Relaxed structures: Cu2HgGeS4

The amount of Si in Cu2HgGeS4 was varied, by putting it in place of one Cu atom in cells of 40 and 16 atoms. In each cell the atoms and the lattice relaxed.

Si substituting for Cu in Cu2HgGeS4 (I-42m), 10% Si, relaxed in r2SCAN:
40
Lattice="2.8994 -8.1436 -5.3225 -2.714 8.3214 -5.4972 8.0932 2.5771 5.226" pbc="T T T"
S 1.543 1.373 -8.688
Si 2.846 -0.051 -7.952
Cu -0.032 2.995 -7.789
S 1.354 4.535 -6.859
S 1.701 -1.422 -6.836
S 4.276 1.225 -6.844
Ge 5.674 -0.043 -5.457
Ge -0.083 5.614 -5.488
Hg 3.184 -3.109 -5.381
Hg 2.498 2.871 -5.299
S 6.89 1.352 -4.203
S -1.259 4.269 -4.164
S 4.298 4.379 -4.235
S 1.231 7.002 -4.096
S 4.392 -1.243 -4.044
S 1.25 1.233 -3.948
Cu 5.596 2.864 -3.051
Cu 8.32 -0.006 -2.992
Cu 2.814 5.679 -2.998
Cu 5.596 -2.753 -2.79
Cu 2.841 -0.007 -2.847
Cu -0.032 2.823 -2.837
S 1.653 4.071 -1.87
S 4.146 1.573 -1.842
S 9.511 -4.004 -1.585
S 7.1 -1.446 -1.603
S 4.049 6.975 -1.601
S 1.579 -1.382 -1.469
S 6.808 4.039 -1.526
Hg 5.583 0.237 -0.352
Ge 2.45 2.382 -0.446
Ge 8.283 -2.735 -0.166
Ge 8.05 2.564 -0.178
Hg 5.041 5.109 -0.089
Hg 0.222 0.281 -0.028
S 3.663 3.69 1.335
S 9.545 -1.579 1.351
S 6.848 1.379 1.502
Cu 8.204 -0.105 2.572
Cu 5.251 2.612 2.566

Si substituting for Cu in Cu2HgGeS4 (I-42m), 10% Si, relaxed in PBEsol:
40
Lattice="2.8298 -8.0687 -5.2978 -2.6724 8.2482 -5.4896 8.0143 2.5763 5.2296" pbc="T T T"
S 1.512 1.393 -8.777
Si 2.783 -0.019 -7.94
Cu 0.037 2.911 -7.794
S 1.363 4.473 -6.871
S 1.593 -1.356 -6.789
S 4.209 1.273 -6.839
Ge -0.08 5.547 -5.486
Hg 3.098 -3.033 -5.357
Ge 5.586 -0.035 -5.426
Hg 2.511 2.836 -5.321
S 4.23 4.346 -4.183
S 6.79 1.358 -4.128
S -1.264 4.217 -4.113
S 1.244 6.95 -4.088
S 4.304 -1.232 -3.992
S 1.253 1.254 -3.918
Cu 5.503 2.861 -3.01
Cu 2.78 5.66 -2.987
Cu 8.207 0.022 -2.926
Cu 5.525 -2.711 -2.766
Cu 2.802 0.017 -2.815
Cu -0.03 2.794 -2.811
S 1.605 4.087 -1.883
S 4.088 1.574 -1.811
S 9.395 -3.971 -1.588
S 6.987 -1.403 -1.586
S 4.039 6.916 -1.615
S 1.552 -1.358 -1.49
S 6.742 4.023 -1.532
Ge 2.378 2.401 -0.416
Hg 5.487 0.243 -0.307
Ge 8.182 -2.695 -0.138
Ge 7.964 2.592 -0.137
Hg 5.026 5.123 -0.055
Hg 0.131 0.174 -0.032
S 3.658 3.687 1.343
S 9.466 -1.564 1.4
S 6.792 1.355 1.517
Cu 8.143 -0.111 2.579
Cu 5.21 2.593 2.567

Si substituting for Cu in Cu2HgGeS4 (I-42m), 25% Si, relaxed in r2SCAN:
16
Lattice="2.7348 2.6156 5.9477 -2.7348 -2.6156 5.9477 5.3876 -5.1502 0" pbc="T T T"
Cu 2.673 -5.17 3.155
Cu 5.408 -2.555 3.295
S 1.522 -1.315 3.949
S 4.234 -4.16 4.528
Hg 7.776 -2.744 5.782
Hg 3.041 -2.365 5.782
Ge -0.15 -4.885 6.107
Ge 0.109 -0.306 6.107
S 6.517 -3.882 7.584
S 4.299 -1.228 7.584
S 3.875 -6.547 7.72
S 1.472 -3.794 7.72
Cu 2.714 0.02 8.616
Si -0.021 -2.595 8.757
S 1.172 -1.26 9.897
S 3.847 -3.565 10.476

Si substituting for Cu in Cu2HgGeS4 (I-42m), 25% Si, relaxed in PBEsol:
16
Lattice="2.7289 2.6007 5.8517 -2.7289 -2.6007 5.8517 5.3895 -5.135 0" pbc="T T T"
Cu 2.678 -5.152 2.996
Cu 5.407 -2.551 3.246
S 1.494 -1.32 3.976
S 4.171 -4.099 4.331
Hg 7.8 -2.615 5.802
Hg 3.013 -2.487 5.802
Ge -0.101 -4.891 5.898
Ge 0.067 -0.277 5.898
S 6.54 -3.937 7.443
S 4.273 -1.165 7.443
S 3.897 -6.511 7.633
S 1.458 -3.792 7.633
Cu 2.712 0.017 8.543
Si -0.017 -2.584 8.675
S 1.2 -1.248 9.828
S 3.914 -3.603 10.183
